Magnetic moments of Ti2Ni3C4 (P63/mmc)

The starting structure is that of Hf2Al3C4 (P63/mmc), with Al replaced by Ni, and Hf replaced by Ti.

VASP relaxed the atoms and the lattice in PBE, with PBE PAW potentials (C, Ti_pv, Ni_pv), a 520 eV cutoff, Gaussian smearing of 0.1 eV and 10×10×1 k-points along the computed cell's own vectors. The spins are collinear and spin–orbit coupling is left out, so no moment has an orbital part. An atom's moment is the part within a sphere round it, so the atoms' moments needn't add up to the cell's.

Computing times, on virtual CPUs of a shared server
Method | k-points | Work | Runs | Total CPU time
PBE (VASP) | 10×10×1 | 1 cell of 18 atoms, relaxed | 5 | 50 min
A total includes any relaxation, mostly from another method's geometry, and further runs for band edges, spin states, other properties or references, whose cells and meshes can differ.

A machine-learned potential finds that the relaxed structure, once disturbed, distorts and gains about 30 meV per atom or more. The PBE formation energy is against the pure elements, each relaxed by the same method, and has no fitted corrections. In a test on known compounds, such values lay typically 0.05 eV per atom from measured enthalpies, and over 0.18 in one case of ten. It doesn't show whether the crystal is stable against other compounds.

The crystal is hexagonal (P63/mmc). Its 18-atom cell in JSON:
{"lattice_angstrom": [[3.1533, 0.0, 0.0], [-1.5766, 2.7308, 0.0], [0.0, 0.0, 20.6059]], "species": ["C", "C", "C", "C", "C", "C", "C", "C", "Ti", "Ti", "Ti", "Ti", "Ni", "Ni", "Ni", "Ni", "Ni", "Ni"], "fractional": [[0.6667, 0.3333, 0.6215], [0.3333, 0.6667, 0.3785], [0.0, 0.0, 0.25], [0.3333, 0.6667, 0.1215], [0.0, 0.0, 0.0], [0.6667, 0.3333, 0.8785], [0.0, 0.0, 0.5], [0.0, 0.0, 0.75], [0.6667, 0.3333, 0.0596], [0.3333, 0.6667, 0.9404], [0.3333, 0.6667, 0.5596], [0.6667, 0.3333, 0.4404], [0.0, 0.0, 0.1594], [0.0, 0.0, 0.3406], [0.0, 0.0, 0.8406], [0.0, 0.0, 0.6594], [0.6667, 0.3333, 0.75], [0.3333, 0.6667, 0.25]]}

Spin moments in μB, in the same order of atoms:
PBE: 0.00 0.00 0.00 0.00 0.00 0.00 0.00 0.00 0.00 0.00 0.00 0.00 0.00 0.00 0.00 0.00 0.00 0.00

Property | Method and value
Net spin moment of the 18-atom cell | PBE gives 0.00 μB
Formation energy | PBE gives −0.014 eV/atom
Volume | PBE gives 9.86 Å³ per atom

In PBE the state given has no atom with a moment of 0.1 μB or more, and no gap or one of under 0.1 eV. Its spins started with sizes of 1.5 μB on Ni. The crystal was first relaxed from a start with parallel spins, and two other patterns of signs were then tried at that geometry. Both ended with much the same moments as the first. An order that wasn't tried may lie lower. The relaxation kept the symmetry of the atoms and their starting spins. Any distortions of under 0.02 Å were then averaged out.